Relaxed structures: Ti3Ta3Ru4Cu2

One point defect at a time was put into Ti3Ta3Ru4Cu2: Ti vacancy (8-fold site); Ru vacancy (8-fold site). The perfect cell has 36 atoms. Its lattice was held, and the atoms relaxed.

Ti3Ta3Ru4Cu2 (P-3m1), relaxed in r2SCAN:
{"group": "P-3m1", "cell": {"a": 4.376, "c": 10.798}, "sites": [["Cu", "2d", "1/3", "2/3", 0.9146], ["Ru", "2c", 0, 0, 0.2503], ["Ru", "2d", "1/3", "2/3", 0.4183], ["Ta", "1a", 0, 0, 0], ["Ta", "2d", "1/3", "2/3", 0.6685], ["Ti", "1b", 0, 0, 0.5], ["Ti", "2d", "1/3", "2/3", 0.16]]}

A neutral Ti vacancy (8-fold site) in Ti3Ta3Ru4Cu2 (P-3m1), 36-atom cell, relaxed in r2SCAN:
{"group": "P-31m", "cell": {"a": 7.58, "c": 10.798}, "sites": [["Cu", "6k", 0, 0.3379, 0.0937], ["Ru", "2e", 0, 0, 0.2473], ["Ru", "4h", "1/3", "2/3", 0.2487], ["Ru", "6k", 0, 0.336, 0.5837], ["Ta", "1a", 0, 0, 0], ["Ta", "2c", "1/3", "2/3", 0], ["Ta", "6k", 0, 0.3265, 0.3388], ["Ti", "2d", "1/3", "2/3", 0.5], ["Ti", "6k", 0, 0.3304, 0.839]]}

A neutral Ti vacancy (8-fold site) in Ti3Ta3Ru4Cu2 (P-3m1), 36-atom cell, relaxed in PBE:
{"group": "P-31m", "cell": {"a": 7.627, "c": 10.86}, "sites": [["Cu", "6k", 0, 0.338, 0.0919], ["Ru", "2e", 0, 0, 0.248], ["Ru", "4h", "1/3", "2/3", 0.2488], ["Ru", "6k", 0, 0.3354, 0.5834], ["Ta", "1a", 0, 0, 0], ["Ta", "2c", "1/3", "2/3", 0], ["Ta", "6k", 0, 0.3273, 0.3388], ["Ti", "2d", "1/3", "2/3", 0.5], ["Ti", "6k", 0, 0.33, 0.8378]]}

A neutral Ru vacancy (8-fold site) in Ti3Ta3Ru4Cu2 (P-3m1), 36-atom cell, relaxed in r2SCAN:
{"group": "P31m", "cell": {"a": 7.58, "c": 10.798}, "sites": [["Cu", "3c", 0, 0.3562, 0.0856], ["Cu", "3c", 0, 0.6465, 0.9104], ["Ru", "1a", 0, 0, 0.2551], ["Ru", "2b", "1/3", "2/3", 0.2479], ["Ru", "2b", "1/3", "2/3", 0.7516], ["Ru", "3c", 0, 0.3373, 0.5828], ["Ru", "3c", 0, 0.6673, 0.4181], ["Ta", "1a", 0, 0, 0.9947], ["Ta", "2b", "1/3", "2/3", 0.9977], ["Ta", "3c", 0, 0.3338, 0.3327], ["Ta", "3c", 0, 0.6763, 0.6709], ["Ti", "1a", 0, 0, 0.5088], ["Ti", "2b", "1/3", "2/3", 0.5028], ["Ti", "3c", 0, 0.3123, 0.8376], ["Ti", "3c", 0, 0.6834, 0.1593]]}

A neutral Ru vacancy (8-fold site) in Ti3Ta3Ru4Cu2 (P-3m1), 36-atom cell, relaxed in PBE:
{"group": "P31m", "cell": {"a": 7.627, "c": 10.86}, "sites": [["Cu", "3c", 0, 0.3536, 0.0841], ["Cu", "3c", 0, 0.6477, 0.9116], ["Ru", "1a", 0, 0, 0.2552], ["Ru", "2b", "1/3", "2/3", 0.2482], ["Ru", "2b", "1/3", "2/3", 0.7515], ["Ru", "3c", 0, 0.3378, 0.5826], ["Ru", "3c", 0, 0.6673, 0.4183], ["Ta", "1a", 0, 0, 0.9946], ["Ta", "2b", "1/3", "2/3", 0.9978], ["Ta", "3c", 0, 0.3337, 0.3331], ["Ta", "3c", 0, 0.6763, 0.6704], ["Ti", "1a", 0, 0, 0.509], ["Ti", "2b", "1/3", "2/3", 0.5028], ["Ti", "3c", 0, 0.3126, 0.8362], ["Ti", "3c", 0, 0.6821, 0.1608]]}
